Relaxed structures: W4S3Se5

One point defect at a time was put into W4S3Se5: W vacancy (site 1 of 4); W vacancy (site 2 of 4); Se-on-W antisite (site 3 of 4). The perfect cell has 36 atoms. Its lattice was held, and the atoms relaxed.

A neutral W vacancy (site 1 of 4) in W4S3Se5 (P3m1), 36-atom cell, relaxed in PBE+D3(BJ) (VASP):
{"group": "P31m", "cell": {"a": 5.597, "c": 25.056}, "sites": [["S", "1a", 0, 0, 0.191], ["S", "1a", 0, 0, 0.6862], ["S", "2b", "1/3", "2/3", 0.191], ["S", "2b", "1/3", "2/3", 0.6863], ["S", "3c", 0, 0.6596, 0.4406], ["Se", "1a", 0, 0, 0.0612], ["Se", "1a", 0, 0, 0.5566], ["Se", "2b", "1/3", "2/3", 0.0611], ["Se", "2b", "1/3", "2/3", 0.5565], ["Se", "3c", 0, 0.6667, 0.8036], ["Se", "3c", 0, 0.6667, 0.9396], ["Se", "3c", 0, 0.6692, 0.3132], ["W", "1a", 0, 0, 0.8716], ["W", "2b", "1/3", "2/3", 0.3834], ["W", "2b", "1/3", "2/3", 0.8716], ["W", "3c", 0, 0.6663, 0.6252], ["W", "3c", 0, 0.6663, 0.1297]]}

A neutral W vacancy (site 2 of 4) in W4S3Se5 (P3m1), 36-atom cell, relaxed in PBE+D3(BJ) (VASP):
{"group": "P31m", "cell": {"a": 5.597, "c": 25.056}, "sites": [["S", "1a", 0, 0, 0.4381], ["S", "2b", "1/3", "2/3", 0.4382], ["S", "3c", 0, 0.3333, 0.6865], ["S", "3c", 0, 0.3406, 0.1923], ["Se", "1a", 0, 0, 0.3085], ["Se", "1a", 0, 0, 0.8044], ["Se", "1a", 0, 0, 0.9405], ["Se", "2b", "1/3", "2/3", 0.3083], ["Se", "2b", "1/3", "2/3", 0.8042], ["Se", "2b", "1/3", "2/3", 0.9405], ["Se", "3c", 0, 0.3308, 0.065], ["Se", "3c", 0, 0.3333, 0.5568], ["W", "1a", 0, 0, 0.6253], ["W", "2b", "1/3", "2/3", 0.1352], ["W", "2b", "1/3", "2/3", 0.6253], ["W", "3c", 0, 0.3338, 0.3769], ["W", "3c", 0, 0.3338, 0.8723]]}

A neutral Se-on-W antisite (site 3 of 4) in W4S3Se5 (P3m1), 36-atom cell, spin-polarized, relaxed in PBE+D3(BJ) (VASP):
36
Lattice="-4.847 2.7984 0 0 -5.5969 0 0 0 25.0555" pbc="T T T"
Se -0.025 -3.743 1.562
Se -1.643 -0.944 1.564
Se -3.258 1.852 1.564
W -3.258 -1.878 3.282
W -0.027 -1.878 3.282
W -1.642 0.921 3.28
S -0.027 -3.744 4.815
S -1.642 -0.945 4.815
S -3.258 1.853 4.815
Se -3.252 -1.875 7.756
Se -0.021 -1.875 7.756
Se -1.636 0.924 7.756
W -0.021 -3.74 9.473
W -1.636 -0.942 9.472
W -3.252 1.857 9.472
S -3.252 -1.874 11.007
S -0.02 -1.874 11.007
S -1.636 0.924 11.006
Se -0.018 -3.738 13.948
Se -1.633 -0.94 13.948
Se -3.249 1.858 13.948
W -3.249 -1.873 15.664
W -0.018 -1.873 15.664
W -1.633 0.926 15.665
S -0.017 -3.738 17.199
S -1.634 -0.938 17.197
S -3.248 1.857 17.197
Se -3.135 -2.006 20.111
Se -0.076 -1.708 20.111
Se -1.679 0.899 20.078
Se -4.343 -0.639 21.836
W -1.679 -0.842 21.88
W -3.187 1.77 21.88
Se -3.152 -1.994 23.633
Se -0.074 -1.728 23.633
Se -1.67 0.905 23.677
